RbCdIrCl6 (P312)

The starting structure is a calculated one from the Alexandria database (agm005097692).

How was it computed?
We optimised the atoms and lattice with plane-wave HSE06 in our DFT code, keeping the symmetry. For comparison we relaxed it with r2SCAN (our DFT code) and the machine-learned potential MACE-MPA-0+D3(BJ).

Computing times, on virtual CPUs of a shared AMD EPYC server
Method | k-points | One run
HSE06 (our DFT code) | 4×4×3 | 72 s on 2 CPUs
HSE06 (VASP) | 3×3×2 | not given
r2SCAN (our DFT code) | 4×4×3 | 36 s on 1 CPU
OFR2 (VASP) | 4×4×3 | not given
r2SCAN+rVV10 (our DFT code) | 4×4×3 | 76 s on 1 CPU
TASK (VASP) | 4×4×3 | not given
MACE-MPA-0+D3(BJ) | n/a | under 1 s on 1 CPU
One run is the wall time to compute the 9-atom cell from scratch, at fixed geometry with those k-points, plus any analysis of its bands, orbitals and charges, which differs between methods. Semilocal runs correct the energies, forces and stresses of HSE06 (VASP) for a coarse k-mesh, and a single run's time leaves them out.

Spin-orbit coupling is left out of the properties listed below, though the crystal holds Ir.

What does the calculation predict?
Property | HSE06 | r2SCAN | MACE-MPA-0+D3(BJ)
Band gap (eV) | 3.84 | 2.62 | n/a
Formation energy (eV/atom) | −1.222 | −1.295 | −1.223
Volume per atom (Å³) | 30.33 | 29.93 | 29.53
Bulk modulus (GPa) | n/a | n/a | 16
Shear modulus (GPa) | n/a | n/a | 7
Debye temperature from elasticity (K) | n/a | n/a | 150

In HSE06 the gap is nearly direct.

What is known of its stability?
At 0 K, PBEsol in our DFT code finds no imaginary vibration at the zone centre.

Where are the atoms?
The crystal is trigonal (P312). Its primitive cell in extended XYZ format, in Å:
9
Lattice="6.5708 0 0 -3.2854 5.6905 0 0 0 7.3003" pbc="T T T"
Cl 2.4 0.198 5.007
Cl 5.2 1.979 5.007
Cl 2.257 3.513 5.007
Cl 4.314 3.513 2.293
Cl 4.171 0.198 2.293
Cl 1.371 1.979 2.293
Rb 0 0 0
Cd 0 3.794 3.65
Ir 3.285 1.897 3.65

Rb has 6 Cl at 3.33 Å; Cd has 6 Cl at 2.65 Å; Ir has 6 Cl at 2.35 Å.